Relaxed structures: MgAgSb

In MgAgSb, one Sb atom in 8 was replaced by Ge, Te or Bi. All runs used one cell of 24 atoms, in which the atoms and the lattice relaxed.

MgAgSb (I-4c2), relaxed in PBEsol:
{"group": "I-4c2", "cell": {"a": 9.145, "c": 12.56}, "sites": [["Ag", "4a", 0, 0, 0.25], ["Ag", "4b", 0, 0, 0], ["Ag", "8e", 0.2221, 0.2221, 0.75], ["Mg", "16i", 0.0256, 0.2755, 0.3845], ["Sb", "16i", 0.0245, 0.2672, 0.1163]]}

Ge substituting for Sb in MgAgSb (I-4c2), 1 in 8, relaxed in PBEsol:
24
Lattice="-4.5533 4.5553 6.298 4.5554 -4.6133 6.342 4.4567 4.5169 -6.3403" pbc="T T T"
Sb 2.188 4.363 -1.483
Mg 4.316 2.144 -1.42
Mg 2.588 -0.012 1.336
Sb 0.183 2.418 1.316
Mg 6.438 -0.361 1.384
Sb -0.263 6.712 1.367
Sb 4.662 2.011 1.543
Mg 1.942 4.746 1.475
Ag 0.111 0.075 3.021
Ag 2.066 -2.062 3.147
Ag -1.967 2.022 3.111
Ag 2.332 2.361 3.153
Ag 4.372 4.521 3.166
Sb -2.093 4.363 4.737
Mg 4.336 -2.029 4.769
Mg 4.697 1.925 4.775
Sb 1.941 4.659 4.792
Sb 2.333 0.138 4.931
Mg 0.1 2.41 5.15
Ag 4.443 4.47 6.143
Ag 0.011 0.016 6.593
Mg 2.529 -0.28 7.858
Ge -0.229 2.331 7.961
Ag 2.013 2.018 9.431

Ge substituting for Sb in MgAgSb (I-4c2), 1 in 8, relaxed in r2SCAN:
24
Lattice="-4.5973 4.5956 6.3525 4.5955 -4.6451 6.3876 4.4933 4.5416 -6.3888" pbc="T T T"
Sb 2.249 4.371 -1.506
Mg 4.333 2.108 -1.379
Mg 2.664 -0.018 1.305
Sb 0.204 2.441 1.306
Mg 6.446 -0.387 1.37
Sb -0.29 6.776 1.382
Mg 1.915 4.811 1.454
Sb 4.715 2.024 1.593
Ag 0.153 0.098 2.999
Ag -1.953 2.016 3.131
Ag 2.065 -2.06 3.173
Ag 2.355 2.392 3.183
Ag 4.366 4.58 3.202
Mg 4.365 -1.98 4.808
Mg 4.757 1.881 4.835
Sb -2.133 4.369 4.764
Sb 1.938 4.7 4.834
Sb 2.331 0.155 4.977
Mg 0.097 2.457 5.244
Ag 4.467 4.505 6.171
Ag 0.014 0.024 6.68
Mg 2.596 -0.299 7.904
Ge -0.257 2.355 8.044
Ag 2.009 2.018 9.501

Ge substituting for Sb in MgAgSb (I-4c2), 1 in 8, relaxed in HSE06:
24
Lattice="-4.6016 4.5968 6.3658 4.5965 -4.6464 6.3986 4.5037 4.5489 -6.4021" pbc="T T T"
Sb 2.246 4.4 -1.519
Mg 4.354 2.085 -1.372
Mg 2.679 -0.033 1.31
Sb 0.187 2.439 1.324
Mg 6.432 -0.363 1.356
Mg 1.911 4.793 1.437
Sb -0.264 6.782 1.389
Sb 4.701 2.04 1.587
Ag 0.117 0.079 3.042
Ag -1.986 2.055 3.132
Ag 2.087 -2.09 3.184
Ag 2.34 2.38 3.188
Ag 4.397 4.574 3.2
Mg 4.389 -1.972 4.839
Sb -2.144 4.394 4.78
Sb 1.96 4.692 4.839
Mg 4.745 1.878 4.86
Sb 2.34 0.142 4.971
Mg 0.086 2.49 5.256
Ag 4.474 4.515 6.205
Ag 0.014 0.018 6.655
Mg 2.613 -0.272 7.889
Ge -0.241 2.343 8.059
Ag 2.041 2.045 9.521

Te substituting for Sb in MgAgSb (I-4c2), 1 in 8, relaxed in PBEsol:
24
Lattice="-4.5443 4.5405 6.3032 4.539 -4.6158 6.3548 4.5915 4.6627 -6.3585" pbc="T T T"
Ag 4.599 4.635 -6.249
Ag 4.568 4.623 -3.178
Ag 2.524 6.712 -3.184
Ag 6.602 2.56 -3.127
Mg 4.342 2.036 -1.485
Sb 2.109 4.426 -1.534
Ag 4.6 4.56 -0.148
Sb 4.783 2.202 1.428
Mg 2.1 4.778 1.412
Mg 6.643 -0.158 1.49
Mg 2.492 0.277 1.5
Sb 0.21 2.469 1.502
Sb -0.169 6.703 1.464
Ag 2.574 2.559 3.155
Mg 0.246 2.535 4.742
Sb 2.467 0.2 4.809
Sb 2.201 4.8 4.842
Mg 4.779 2.093 4.902
Sb -2.144 4.371 4.853
Mg 4.345 -2.131 4.954
Te -0.204 2.522 7.641
Mg 2.485 -0.265 7.755
Ag 0.027 -0.082 9.514
Ag 2.041 1.99 9.49

Te substituting for Sb in MgAgSb (I-4c2), 1 in 8, relaxed in HSE06:
24
Lattice="-4.5596 4.5584 6.3958 4.5474 -4.6486 6.4538 4.6459 4.7345 -6.4622" pbc="T T T"
Ag 4.661 4.689 -6.297
Ag 6.704 2.563 -3.179
Ag 4.614 4.667 -3.229
Ag 2.53 6.818 -3.223
Sb 2.145 4.488 -1.598
Mg 4.408 1.975 -1.466
Ag 4.646 4.614 -0.202
Mg 2.047 4.776 1.339
Sb 4.817 2.292 1.441
Mg 6.621 -0.101 1.48
Mg 2.593 0.306 1.474
Sb -0.128 6.765 1.517
Sb 0.201 2.47 1.572
Ag 2.607 2.585 3.209
Sb 2.465 0.19 4.835
Mg 0.245 2.661 4.821
Sb -2.19 4.423 4.915
Sb 2.282 4.838 4.92
Mg 4.385 -2.076 5.123
Mg 4.786 2.062 5.057
Te -0.162 2.548 7.722
Mg 2.551 -0.245 7.787
Ag 0.003 -0.071 9.64
Ag 2.072 2.011 9.64

Bi substituting for Sb in MgAgSb (I-4c2), 1 in 8, relaxed in PBEsol:
24
Lattice="-4.5949 4.5873 6.3091 4.5897 -4.5502 6.2783 4.6053 4.5606 -6.282" pbc="T T T"
Ag 6.614 2.536 -3.113
Ag 4.569 4.549 -3.122
Ag 2.549 6.613 -3.128
Mg 4.363 2.017 -1.434
Sb 2.138 4.34 -1.446
Ag 0.003 0.002 0.002
Ag 4.605 4.539 -0.026
Mg 6.717 -0.198 1.465
Mg 2.46 0.291 1.49
Sb 4.82 2.123 1.473
Sb 0.216 2.465 1.473
Mg 2.098 4.828 1.467
Sb -0.215 6.698 1.499
Ag 2.579 2.574 3.151
Mg 4.36 -2.044 4.808
Sb 2.454 0.24 4.818
Mg 0.254 2.515 4.754
Sb 2.162 4.804 4.848
Mg 4.835 2.068 4.861
Sb -2.129 4.341 4.88
Mg 2.495 -0.183 7.739
Bi -0.228 2.523 7.709
Ag 0.026 0.019 9.445
Ag 2.062 2.052 9.472

Bi substituting for Sb in MgAgSb (I-4c2), 1 in 8, relaxed in r2SCAN:
24
Lattice="-4.6244 4.6196 6.3427 4.6205 -4.5956 6.3224 4.6439 4.6151 -6.3253" pbc="T T T"
Ag 4.609 4.61 -3.155
Ag 2.591 6.665 -3.154
Ag 6.645 2.588 -3.13
Sb 2.165 4.367 -1.476
Mg 4.377 1.987 -1.426
Ag 4.646 4.579 -0.052
Ag 0.002 0.004 0.027
Mg 2.072 4.89 1.437
Mg 6.705 -0.222 1.455
Mg 2.539 0.316 1.481
Sb 4.881 2.162 1.477
Sb 0.241 2.484 1.495
Sb -0.232 6.766 1.513
Ag 2.627 2.625 3.168
Sb 2.47 0.264 4.832
Mg 0.281 2.594 4.803
Mg 4.374 -2.02 4.875
Mg 4.893 2.044 4.926
Sb -2.155 4.357 4.908
Sb 2.2 4.871 4.874
Mg 2.558 -0.208 7.752
Bi -0.252 2.507 7.759
Ag 0.032 0.007 9.502
Ag 2.053 2.035 9.53

Bi substituting for Sb in MgAgSb (I-4c2), 1 in 8, relaxed in HSE06:
24
Lattice="-4.619 4.6157 6.3793 4.6148 -4.5895 6.357 4.6402 4.6108 -6.3601" pbc="T T T"
Ag 4.606 4.606 -3.173
Ag 6.669 2.554 -3.148
Sb 2.169 4.388 -1.49
Mg 4.4 1.962 -1.409
Ag 0.003 0.005 0.028
Ag 4.64 4.576 -0.049
Mg 6.677 -0.194 1.439
Mg 2.052 4.864 1.42
Mg 2.557 0.294 1.465
Sb 4.854 2.167 1.489
Sb 0.219 2.476 1.509
Sb -0.208 6.768 1.528
Ag -2.082 2.081 3.19
Ag 2.594 2.594 3.185
Mg 4.394 -1.994 4.924
Sb 2.457 0.243 4.852
Mg 0.256 2.614 4.856
Sb -2.158 4.376 4.932
Sb 2.208 4.844 4.897
Mg 4.86 2.022 4.979
Mg 2.578 -0.179 7.768
Bi -0.229 2.496 7.812
Ag 0.036 0.002 9.558
Ag 2.082 2.065 9.585
